Relaxed structures: HfNb7C2N6

Biaxial strain was applied to HfNb7C2N6 in the (100) plane. Positive strain is tensile. Indices refer to the conventional cell of the ordered crystal (Pmm2). On the tetragonal axes of the simpler crystal in which C and N aren't told apart, (100) is of the type {100}. The atoms and the rest of the lattice relaxed, so that the only stress is the imposed one.

HfNb7C2N6 (Pmm2), -1.2% biaxial strain in the (100) plane, relaxed in r2SCAN (VASP):
{"group": "Pmm2", "cell": {"a": 4.365, "b": 4.431, "c": 8.91}, "sites": [["C", "1b", 0, 0.5, 0.2495], ["C", "1d", 0.5, 0.5, 0.9948], ["Hf", "1b", 0, 0.5, 0.9988], ["N", "1a", 0, 0, 0.4886], ["N", "1a", 0, 0, 0.9894], ["N", "1b", 0, 0.5, 0.7507], ["N", "1c", 0.5, 0, 0.2663], ["N", "1c", 0.5, 0, 0.766], ["N", "1d", 0.5, 0.5, 0.4954], ["Nb", "1a", 0, 0, 0.2445], ["Nb", "1a", 0, 0, 0.7335], ["Nb", "1b", 0, 0.5, 0.4951], ["Nb", "1c", 0.5, 0, 0.0165], ["Nb", "1c", 0.5, 0, 0.5188], ["Nb", "1d", 0.5, 0.5, 0.2449], ["Nb", "1d", 0.5, 0.5, 0.747]]}

HfNb7C2N6 (Pmm2), -1.2% biaxial strain in the (100) plane, relaxed in PBE (VASP):
{"group": "Pmm2", "cell": {"a": 4.378, "b": 4.444, "c": 8.906}, "sites": [["C", "1b", 0, 0.5, 0.2499], ["C", "1d", 0.5, 0.5, 0.996], ["Hf", "1b", 0, 0.5, 0.999], ["N", "1a", 0, 0, 0.4898], ["N", "1a", 0, 0, 0.9898], ["N", "1b", 0, 0.5, 0.7497], ["N", "1c", 0.5, 0, 0.2645], ["N", "1c", 0.5, 0, 0.7638], ["N", "1d", 0.5, 0.5, 0.4968], ["Nb", "1a", 0, 0, 0.2446], ["Nb", "1a", 0, 0, 0.7352], ["Nb", "1b", 0, 0.5, 0.495], ["Nb", "1c", 0.5, 0, 0.0146], ["Nb", "1c", 0.5, 0, 0.5166], ["Nb", "1d", 0.5, 0.5, 0.246], ["Nb", "1d", 0.5, 0.5, 0.7486]]}

HfNb7C2N6 (Pmm2), -2.4% biaxial strain in the (100) plane, relaxed in r2SCAN (VASP):
{"group": "Pmm2", "cell": {"a": 4.312, "b": 4.453, "c": 8.802}, "sites": [["C", "1b", 0, 0.5, 0.2499], ["C", "1d", 0.5, 0.5, 0.9955], ["Hf", "1b", 0, 0.5, 0.9987], ["N", "1a", 0, 0, 0.4886], ["N", "1a", 0, 0, 0.989], ["N", "1b", 0, 0.5, 0.7502], ["N", "1c", 0.5, 0, 0.2658], ["N", "1c", 0.5, 0, 0.7654], ["N", "1d", 0.5, 0.5, 0.4963], ["Nb", "1a", 0, 0, 0.2435], ["Nb", "1a", 0, 0, 0.7349], ["Nb", "1b", 0, 0.5, 0.4955], ["Nb", "1c", 0.5, 0, 0.0152], ["Nb", "1c", 0.5, 0, 0.5174], ["Nb", "1d", 0.5, 0.5, 0.2458], ["Nb", "1d", 0.5, 0.5, 0.7482]]}

HfNb7C2N6 (Pmm2), -2.4% biaxial strain in the (100) plane, relaxed in PBE (VASP):
{"group": "Pmm2", "cell": {"a": 4.324, "b": 4.469, "c": 8.798}, "sites": [["C", "1b", 0, 0.5, 0.2502], ["C", "1d", 0.5, 0.5, 0.9972], ["Hf", "1b", 0, 0.5, 0.999], ["N", "1a", 0, 0, 0.4898], ["N", "1a", 0, 0, 0.9896], ["N", "1b", 0, 0.5, 0.7494], ["N", "1c", 0.5, 0, 0.2635], ["N", "1c", 0.5, 0, 0.7627], ["N", "1d", 0.5, 0.5, 0.4982], ["Nb", "1a", 0, 0, 0.2437], ["Nb", "1a", 0, 0, 0.7362], ["Nb", "1b", 0, 0.5, 0.4954], ["Nb", "1c", 0.5, 0, 0.0129], ["Nb", "1c", 0.5, 0, 0.5147], ["Nb", "1d", 0.5, 0.5, 0.2474], ["Nb", "1d", 0.5, 0.5, 0.7502]]}

HfNb7C2N6 (Pmm2), -3.6% biaxial strain in the (100) plane, relaxed in r2SCAN (VASP):
{"group": "Pmm2", "cell": {"a": 4.259, "b": 4.483, "c": 8.694}, "sites": [["C", "1b", 0, 0.5, 0.2501], ["C", "1d", 0.5, 0.5, 0.9968], ["Hf", "1b", 0, 0.5, 0.999], ["N", "1a", 0, 0, 0.4888], ["N", "1a", 0, 0, 0.9889], ["N", "1b", 0, 0.5, 0.7498], ["N", "1c", 0.5, 0, 0.2644], ["N", "1c", 0.5, 0, 0.7636], ["N", "1d", 0.5, 0.5, 0.4983], ["Nb", "1a", 0, 0, 0.2426], ["Nb", "1a", 0, 0, 0.7358], ["Nb", "1b", 0, 0.5, 0.4952], ["Nb", "1c", 0.5, 0, 0.0134], ["Nb", "1c", 0.5, 0, 0.5153], ["Nb", "1d", 0.5, 0.5, 0.2475], ["Nb", "1d", 0.5, 0.5, 0.7506]]}

HfNb7C2N6 (Pmm2), -3.6% biaxial strain in the (100) plane, relaxed in PBE (VASP):
{"group": "Pmm2", "cell": {"a": 4.271, "b": 4.501, "c": 8.69}, "sites": [["C", "1b", 0, 0.5, 0.2502], ["C", "1d", 0.5, 0.5, 0.9986], ["Hf", "1b", 0, 0.5, 0.9989], ["N", "1a", 0, 0, 0.4905], ["N", "1a", 0, 0, 0.9904], ["N", "1b", 0, 0.5, 0.7489], ["N", "1c", 0.5, 0, 0.2616], ["N", "1c", 0.5, 0, 0.7606], ["N", "1d", 0.5, 0.5, 0.5], ["Nb", "1a", 0, 0, 0.2439], ["Nb", "1a", 0, 0, 0.7374], ["Nb", "1b", 0, 0.5, 0.4954], ["Nb", "1c", 0.5, 0, 0.0108], ["Nb", "1c", 0.5, 0, 0.5122], ["Nb", "1d", 0.5, 0.5, 0.2491], ["Nb", "1d", 0.5, 0.5, 0.7517]]}

HfNb7C2N6 (Pmm2), -3.6% biaxial strain in the (100) plane, other dimensions held, relaxed in r2SCAN (VASP):
{"group": "Pmm2", "cell": {"a": 4.259, "b": 4.411, "c": 8.694}, "sites": [["C", "1b", 0, 0.5, 0.2502], ["C", "1d", 0.5, 0.5, 0.9956], ["Hf", "1b", 0, 0.5, 0.9987], ["N", "1a", 0, 0, 0.4883], ["N", "1a", 0, 0, 0.9884], ["N", "1b", 0, 0.5, 0.7501], ["N", "1c", 0.5, 0, 0.2661], ["N", "1c", 0.5, 0, 0.7656], ["N", "1d", 0.5, 0.5, 0.4964], ["Nb", "1a", 0, 0, 0.2427], ["Nb", "1a", 0, 0, 0.7356], ["Nb", "1b", 0, 0.5, 0.4962], ["Nb", "1c", 0.5, 0, 0.0148], ["Nb", "1c", 0.5, 0, 0.5169], ["Nb", "1d", 0.5, 0.5, 0.2463], ["Nb", "1d", 0.5, 0.5, 0.7482]]}

HfNb7C2N6 (Pmm2), -3.6% biaxial strain in the (100) plane, other dimensions held, relaxed in PBE (VASP):
{"group": "Pmm2", "cell": {"a": 4.271, "b": 4.424, "c": 8.69}, "sites": [["C", "1b", 0, 0.5, 0.2504], ["C", "1d", 0.5, 0.5, 0.9973], ["Hf", "1b", 0, 0.5, 0.9988], ["N", "1a", 0, 0, 0.4894], ["N", "1a", 0, 0, 0.9892], ["N", "1b", 0, 0.5, 0.7493], ["N", "1c", 0.5, 0, 0.2636], ["N", "1c", 0.5, 0, 0.763], ["N", "1d", 0.5, 0.5, 0.4983], ["Nb", "1a", 0, 0, 0.2432], ["Nb", "1a", 0, 0, 0.7368], ["Nb", "1b", 0, 0.5, 0.4961], ["Nb", "1c", 0.5, 0, 0.0126], ["Nb", "1c", 0.5, 0, 0.5142], ["Nb", "1d", 0.5, 0.5, 0.2479], ["Nb", "1d", 0.5, 0.5, 0.75]]}
